Relaxed structures: Mg2AsBr

In Mg2AsBr, every As atom was replaced by P, Sb or Bi. Each began in the structure of Mg2AsBr, and the atoms and the lattice relaxed within its symmetry.

Mg2PBr (R3m), held on the lattice of Mg2AsBr, relaxed in PBE+D3(BJ) (VASP):
{"group": "R3m", "cell": {"a": 4.365, "c": 20.306}, "sites": [["Br", "3a", 0, 0, 0.3749], ["Mg", "3a", 0, 0, 0.524], ["Mg", "3a", 0, 0, 0.9842], ["P", "3a", 0, 0, 0.8669]]}
